Relaxed structures: La3Ru2Ge3

Biaxial strain was applied to La3Ru2Ge3 in the (010) plane. Positive strain is tensile. Indices refer to the conventional cell of the ordered crystal (C2/m). The atoms and the rest of the lattice relaxed, so that the only stress is the imposed one.

La3Ru2Ge3 (C2/m), relaxed in r2SCAN+D3(BJ):
{"group": "C2/m", "cell": {"a": 16.176, "b": 4.474, "c": 5.21, "beta": 101.17}, "sites": [["Ge", "2d", 0, 0.5, 0.5], ["Ge", "4i", 0.1467, 0.5, 0.037], ["La", "2a", 0, 0, 0], ["La", "4i", 0.1604, 0, 0.5641], ["Ru", "4i", 0.2061, 0, 0.0904]]}

La3Ru2Ge3 (C2/m), relaxed in HSE06:
{"group": "C2/m", "cell": {"a": 16.319, "b": 4.492, "c": 5.275, "beta": 101.6}, "sites": [["Ge", "2d", 0, 0.5, 0.5], ["Ge", "4i", 0.1511, 0.5, 0.0414], ["La", "2a", 0, 0, 0], ["La", "4i", 0.1593, 0, 0.5646], ["Ru", "4i", 0.2039, 0, 0.0844]]}

La3Ru2Ge3 (C2/m), -2% biaxial strain in the (010) plane, relaxed in r2SCAN:
{"group": "C2/m", "cell": {"a": 15.983, "b": 4.535, "c": 5.149, "beta": 101.19}, "sites": [["Ge", "2d", 0, 0.5, 0.5], ["Ge", "4i", 0.1457, 0.5, 0.0359], ["La", "2a", 0, 0, 0], ["La", "4i", 0.1603, 0, 0.564], ["Ru", "4i", 0.2056, 0, 0.0895]]}

La3Ru2Ge3 (C2/m), -2% biaxial strain in the (010) plane, relaxed in PBEsol:
{"group": "C2/m", "cell": {"a": 15.626, "b": 4.502, "c": 5.048, "beta": 100.0}, "sites": [["Ge", "2d", 0, 0.5, 0.5], ["Ge", "4i", 0.1408, 0.5, 0.0446], ["La", "2a", 0, 0, 0], ["La", "4i", 0.1608, 0, 0.5695], ["Ru", "4i", 0.2084, 0, 0.0984]]}

La3Ru2Ge3 (C2/m), -2% biaxial strain in the (010) plane, relaxed in r2SCAN+D3(BJ):
{"group": "C2/m", "cell": {"a": 15.854, "b": 4.517, "c": 5.105, "beta": 101.18}, "sites": [["Ge", "2d", 0, 0.5, 0.5], ["Ge", "4i", 0.1441, 0.5, 0.0364], ["La", "2a", 0, 0, 0], ["La", "4i", 0.1602, 0, 0.5645], ["Ru", "4i", 0.2064, 0, 0.092]]}

La3Ru2Ge3 (C2/m), -2% biaxial strain in the (010) plane, relaxed in HSE06:
{"group": "C2/m", "cell": {"a": 15.985, "b": 4.52, "c": 5.169, "beta": 101.58}, "sites": [["Ge", "2d", 0, 0.5, 0.5], ["Ge", "4i", 0.1479, 0.5, 0.037], ["La", "2a", 0, 0, 0], ["La", "4i", 0.16, 0, 0.5642], ["Ru", "4i", 0.2045, 0, 0.0878]]}

La3Ru2Ge3 (C2/m), -1% biaxial strain in the (010) plane, relaxed in r2SCAN:
{"group": "C2/m", "cell": {"a": 16.146, "b": 4.515, "c": 5.202, "beta": 101.19}, "sites": [["Ge", "2d", 0, 0.5, 0.5], ["Ge", "4i", 0.1472, 0.5, 0.0368], ["La", "2a", 0, 0, 0], ["La", "4i", 0.1603, 0, 0.564], ["Ru", "4i", 0.2054, 0, 0.0885]]}

La3Ru2Ge3 (C2/m), -1% biaxial strain in the (010) plane, relaxed in PBEsol:
{"group": "C2/m", "cell": {"a": 15.786, "b": 4.477, "c": 5.099, "beta": 100.0}, "sites": [["Ge", "2d", 0, 0.5, 0.5], ["Ge", "4i", 0.1418, 0.5, 0.0433], ["La", "2a", 0, 0, 0], ["La", "4i", 0.1612, 0, 0.5691], ["Ru", "4i", 0.2083, 0, 0.0976]]}

La3Ru2Ge3 (C2/m), -1% biaxial strain in the (010) plane, relaxed in r2SCAN+D3(BJ):
{"group": "C2/m", "cell": {"a": 16.015, "b": 4.495, "c": 5.157, "beta": 101.18}, "sites": [["Ge", "2d", 0, 0.5, 0.5], ["Ge", "4i", 0.1454, 0.5, 0.0361], ["La", "2a", 0, 0, 0], ["La", "4i", 0.1604, 0, 0.5641], ["Ru", "4i", 0.2062, 0, 0.0912]]}

La3Ru2Ge3 (C2/m), -1% biaxial strain in the (010) plane, relaxed in HSE06:
{"group": "C2/m", "cell": {"a": 16.149, "b": 4.506, "c": 5.221, "beta": 101.58}, "sites": [["Ge", "2d", 0, 0.5, 0.5], ["Ge", "4i", 0.1495, 0.5, 0.0387], ["La", "2a", 0, 0, 0], ["La", "4i", 0.1597, 0, 0.5641], ["Ru", "4i", 0.2041, 0, 0.0858]]}

La3Ru2Ge3 (C2/m), +1% biaxial strain in the (010) plane, relaxed in r2SCAN:
{"group": "C2/m", "cell": {"a": 16.472, "b": 4.482, "c": 5.307, "beta": 101.19}, "sites": [["Ge", "2d", 0, 0.5, 0.5], ["Ge", "4i", 0.1502, 0.5, 0.0437], ["La", "2a", 0, 0, 0], ["La", "4i", 0.1596, 0, 0.5651], ["Ru", "4i", 0.2052, 0, 0.0852]]}

La3Ru2Ge3 (C2/m), +1% biaxial strain in the (010) plane, relaxed in PBEsol:
{"group": "C2/m", "cell": {"a": 16.105, "b": 4.427, "c": 5.202, "beta": 100.0}, "sites": [["Ge", "2d", 0, 0.5, 0.5], ["Ge", "4i", 0.1434, 0.5, 0.0411], ["La", "2a", 0, 0, 0], ["La", "4i", 0.1619, 0, 0.5686], ["Ru", "4i", 0.2087, 0, 0.0973]]}

La3Ru2Ge3 (C2/m), +1% biaxial strain in the (010) plane, relaxed in r2SCAN+D3(BJ):
{"group": "C2/m", "cell": {"a": 16.339, "b": 4.457, "c": 5.262, "beta": 101.18}, "sites": [["Ge", "2d", 0, 0.5, 0.5], ["Ge", "4i", 0.148, 0.5, 0.0394], ["La", "2a", 0, 0, 0], ["La", "4i", 0.1603, 0, 0.5645], ["Ru", "4i", 0.2061, 0, 0.0893]]}

La3Ru2Ge3 (C2/m), +1% biaxial strain in the (010) plane, relaxed in HSE06:
{"group": "C2/m", "cell": {"a": 16.475, "b": 4.483, "c": 5.327, "beta": 101.58}, "sites": [["Ge", "2d", 0, 0.5, 0.5], ["Ge", "4i", 0.1528, 0.5, 0.0454], ["La", "2a", 0, 0, 0], ["La", "4i", 0.1589, 0, 0.5658], ["Ru", "4i", 0.2038, 0, 0.0831]]}

La3Ru2Ge3 (C2/m), +2% biaxial strain in the (010) plane, relaxed in r2SCAN:
{"group": "C2/m", "cell": {"a": 16.635, "b": 4.468, "c": 5.359, "beta": 101.19}, "sites": [["Ge", "2d", 0, 0.5, 0.5], ["Ge", "4i", 0.1517, 0.5, 0.0481], ["La", "2a", 0, 0, 0], ["La", "4i", 0.1592, 0, 0.5662], ["Ru", "4i", 0.2052, 0, 0.0837]]}

La3Ru2Ge3 (C2/m), +2% biaxial strain in the (010) plane, relaxed in PBEsol:
{"group": "C2/m", "cell": {"a": 16.264, "b": 4.401, "c": 5.254, "beta": 100.0}, "sites": [["Ge", "2d", 0, 0.5, 0.5], ["Ge", "4i", 0.1442, 0.5, 0.0404], ["La", "2a", 0, 0, 0], ["La", "4i", 0.1622, 0, 0.5685], ["Ru", "4i", 0.209, 0, 0.0974]]}

La3Ru2Ge3 (C2/m), +2% biaxial strain in the (010) plane, relaxed in r2SCAN+D3(BJ):
{"group": "C2/m", "cell": {"a": 16.501, "b": 4.443, "c": 5.314, "beta": 101.18}, "sites": [["Ge", "2d", 0, 0.5, 0.5], ["Ge", "4i", 0.1495, 0.5, 0.0437], ["La", "2a", 0, 0, 0], ["La", "4i", 0.1599, 0, 0.5652], ["Ru", "4i", 0.206, 0, 0.0872]]}

La3Ru2Ge3 (C2/m), +2% biaxial strain in the (010) plane, relaxed in HSE06:
{"group": "C2/m", "cell": {"a": 16.638, "b": 4.472, "c": 5.379, "beta": 101.58}, "sites": [["Ge", "2d", 0, 0.5, 0.5], ["Ge", "4i", 0.1544, 0.5, 0.0482], ["La", "2a", 0, 0, 0], ["La", "4i", 0.1585, 0, 0.5667], ["Ru", "4i", 0.2038, 0, 0.0825]]}

La3Ru2Ge3 (C2/m), +2% biaxial strain in the (010) plane, other dimensions held, relaxed in r2SCAN:
{"group": "C2/m", "cell": {"a": 16.635, "b": 4.497, "c": 5.359, "beta": 101.19}, "sites": [["Ge", "2d", 0, 0.5, 0.5], ["Ge", "4i", 0.1525, 0.5, 0.048], ["La", "2a", 0, 0, 0], ["La", "4i", 0.1589, 0, 0.566], ["Ru", "4i", 0.2045, 0, 0.0821]]}

La3Ru2Ge3 (C2/m), +2% biaxial strain in the (010) plane, other dimensions held, relaxed in PBEsol:
{"group": "C2/m", "cell": {"a": 16.264, "b": 4.451, "c": 5.254, "beta": 100.0}, "sites": [["Ge", "2d", 0, 0.5, 0.5], ["Ge", "4i", 0.1455, 0.5, 0.0433], ["La", "2a", 0, 0, 0], ["La", "4i", 0.1621, 0, 0.5688], ["Ru", "4i", 0.2078, 0, 0.0939]]}

La3Ru2Ge3 (C2/m), +2% biaxial strain in the (010) plane, other dimensions held, relaxed in r2SCAN+D3(BJ):
{"group": "C2/m", "cell": {"a": 16.501, "b": 4.475, "c": 5.314, "beta": 101.18}, "sites": [["Ge", "2d", 0, 0.5, 0.5], ["Ge", "4i", 0.1504, 0.5, 0.0447], ["La", "2a", 0, 0, 0], ["La", "4i", 0.1596, 0, 0.5652], ["Ru", "4i", 0.2052, 0, 0.0851]]}

La3Ru2Ge3 (C2/m), +2% biaxial strain in the (010) plane, other dimensions held, relaxed in HSE06:
{"group": "C2/m", "cell": {"a": 16.638, "b": 4.494, "c": 5.379, "beta": 101.58}, "sites": [["Ge", "2d", 0, 0.5, 0.5], ["Ge", "4i", 0.1548, 0.5, 0.0476], ["La", "2a", 0, 0, 0], ["La", "4i", 0.1582, 0, 0.5665], ["Ru", "4i", 0.2034, 0, 0.0813]]}
